Relaxed structures from a DFT study of SiGe (F-43m) with C on 1.56% of the Si sites (3.7×10²⁰ cm⁻³); ordered alloy, periodic array of neutral dopants, at the undoped r2SCAN lattice

They can include metastable forms, forms that only their symmetry keeps from distorting, and reference structures, such as a clean host or a free molecule. Many lattices were held, and may come from another functional.

A doped cell (1 C, 64 Ge and 63 Si atoms), relaxed in r2SCAN on the undoped crystal's lattice:
128
Lattice="0 11.0936 11.0936 11.0936 0 11.0936 11.0936 11.0936 0" pbc="T T T"
Ge 0.001 -0.001 -0.001
Ge 2.773 2.773 0
Ge 8.32 8.321 0
Si 1.387 1.386 1.386
Si 4.16 4.16 1.386
Si 6.933 6.934 1.386
Si 9.708 9.707 1.386
Ge 2.773 0 2.773
Ge -0.001 2.77 2.77
Ge 5.547 2.773 2.773
Ge 2.771 5.546 2.774
Ge 8.32 5.547 2.773
Ge 5.548 8.322 2.774
Ge 11.094 8.321 2.773
Ge 8.324 11.095 2.77
Si 4.16 1.386 4.16
Si 1.381 4.16 4.16
Si 6.933 4.16 4.16
Si 4.16 6.934 4.16
Si 9.707 6.934 4.16
Si 6.933 9.712 4.16
Si 12.48 9.707 4.161
Si 9.653 12.534 4.151
Ge 2.771 2.774 5.546
Ge 8.32 2.773 5.547
Ge 5.547 5.547 5.547
Ge 2.773 8.321 5.547
Ge 8.319 8.322 5.546
Ge 11.066 11.121 5.544
Ge -0.001 5.55 5.55
Ge 5.543 11.095 5.55
Si 6.933 1.386 6.934
Si 4.16 4.16 6.934
Si 9.707 4.16 6.934
Si 1.387 6.935 6.935
Si 6.934 6.934 6.934
Si 12.485 6.932 6.932
Si 4.159 9.707 6.935
Si 9.705 9.711 6.932
Si 15.256 9.702 6.932
Si 6.924 12.534 6.88
Si 12.476 12.482 6.932
Si 9.653 15.263 6.88
Ge 8.32 0 8.321
Ge 5.548 2.774 8.322
Ge 11.094 2.773 8.321
Ge 2.773 5.547 8.321
Ge 8.319 5.546 8.322
Ge 0.001 8.321 8.321
Ge 5.547 8.321 8.321
Ge 11.094 8.321 8.321
Ge 2.773 11.093 8.321
Ge 8.317 11.121 8.293
Ge 13.866 11.093 8.321
Ge 5.543 13.864 8.319
Ge 11.066 13.87 8.293
Ge 8.324 16.644 8.319
Si 9.708 1.386 9.707
Si 6.933 4.16 9.712
Si 12.48 4.161 9.707
Si 4.159 6.935 9.707
Si 9.705 6.932 9.711
Si 15.256 6.932 9.702
Si 1.387 9.707 9.707
Si 6.935 9.707 9.707
Si 12.48 9.707 9.707
Si 18.026 9.707 9.707
Si 4.159 12.479 9.707
Si 9.705 12.482 9.702
Si 15.256 12.482 9.711
Si 6.933 15.254 9.702
Si 12.48 15.253 9.707
Si 9.708 18.028 9.707
Ge 8.324 2.77 11.095
Ge 11.066 5.544 11.121
Ge 5.543 5.55 11.095
Ge 2.773 8.321 11.093
Ge 8.317 8.293 11.121
Ge 13.866 8.321 11.093
Ge 5.547 11.093 11.093
Ge 11.094 11.093 11.093
Ge 16.643 11.121 11.121
Ge 8.319 13.868 11.092
Ge 13.894 13.87 11.121
Ge 5.548 16.639 11.092
Ge 11.094 16.64 11.093
Si 9.653 4.151 12.534
Si 6.924 6.88 12.534
Si 12.476 6.932 12.482
Si 4.159 9.707 12.479
Si 9.705 9.702 12.482
Si 15.256 9.711 12.482
Si 6.934 12.48 12.48
Si 12.485 12.482 12.482
Si 18.036 12.534 12.534
Si 9.707 15.253 12.48
Si 15.308 15.263 12.534
Si 12.48 18.028 12.479
Ge 5.543 8.319 13.864
Ge 11.066 8.293 13.87
Ge 8.319 11.092 13.868
Ge 13.894 11.121 13.87
Ge 11.096 13.868 13.868
Ge 13.868 16.644 13.864
Ge 16.807 14.034 14.034
Ge 19.247 16.474 14.034
Si 15.308 17.973 15.245
Si 9.653 6.88 15.263
Si 6.933 9.702 15.254
Si 12.48 9.707 15.253
Si 9.707 12.48 15.253
Si 15.308 12.534 15.263
Si 12.486 15.254 15.254
C 18.027 15.254 15.254
Ge 19.247 14.034 16.474
Ge 16.807 16.474 16.474
Ge 8.324 8.319 16.644
Ge 5.548 11.092 16.639
Ge 11.094 11.093 16.64
Ge 13.868 13.864 16.644
Ge 11.096 16.639 16.639
Ge 13.894 19.387 16.637
Si 9.708 9.707 18.028
Si 12.48 12.479 18.028
Si 15.308 15.245 17.973
Si 18.036 17.973 17.973
Ge 13.894 16.637 19.387
Ge 16.643 19.387 19.387
